Relaxed structures: HgCdSe2

The outermost plane of Se on both faces of a (11-20) film of HgCdSe2 was replaced by S or Te. The film has 16 atoms in its cell. They relaxed, at the in-plane lattice that an earlier step gave it.

A (11-20) film of HgCdSe2, about 9 Å thick, relaxed in PBE (GPAW):
16
Lattice="7.2022 0 0 0 7.6433 0 0 0 19.6082" pbc="T T F"
Se 4.572 1.366 6.298
Se 0.904 6.263 6.354
Hg 3.366 6.8 7.031
Cd 7.002 0.857 7.093
Hg 3.726 2.544 8.531
Cd 0.094 5.088 8.586
Se 0.962 2.529 8.767
Se 4.582 5.126 8.751
Se 0.962 6.35 10.842
Se 4.582 1.304 10.858
Cd 0.094 1.267 11.022
Hg 3.726 6.365 11.077
Cd 7.002 4.679 12.515
Hg 3.366 2.979 12.577
Se 0.904 2.441 13.254
Se 4.572 5.188 13.31

A (11-20) film of HgCdSe2, about 9 Å thick, with S for the outermost Se, relaxed in PBE (GPAW) (doubtful):
16
Lattice="7.2022 0 0 0 7.6433 0 0 0 20.0237" pbc="T T F"
S 4.625 1.33 6.778
S 0.899 6.264 6.752
Hg 3.172 7.048 7.135
Cd 6.948 0.731 7.401
Se 4.589 5.15 8.776
Se 1.011 2.473 8.943
Cd 0.107 5.023 8.857
Hg 3.857 2.555 8.954
Se 1.011 6.294 11.081
Hg 3.857 6.376 11.07
Cd 0.107 1.202 11.167
Se 4.589 1.328 11.247
Cd 6.948 4.553 12.622
Hg 3.172 3.227 12.888
S 4.625 5.151 13.246
S 0.899 2.442 13.272

A (11-20) film of HgCdSe2, about 9 Å thick, with Te for the outermost Se, relaxed in PBE (GPAW):
16
Lattice="7.2022 0 0 0 7.6433 0 0 0 20.0237" pbc="T T F"
Te 4.532 1.503 6.25
Te 0.883 6.133 6.317
Cd 7.078 0.917 7.207
Hg 3.462 6.736 7.16
Hg 3.689 2.592 8.686
Cd 0.056 5.037 8.773
Se 0.943 2.492 9.017
Se 4.563 5.164 9.017
Se 4.563 1.342 11.007
Se 0.943 6.314 11.007
Cd 0.056 1.215 11.251
Hg 3.689 6.414 11.338
Cd 7.078 4.739 12.817
Hg 3.462 2.914 12.864
Te 0.883 2.311 13.707
Te 4.532 5.324 13.774
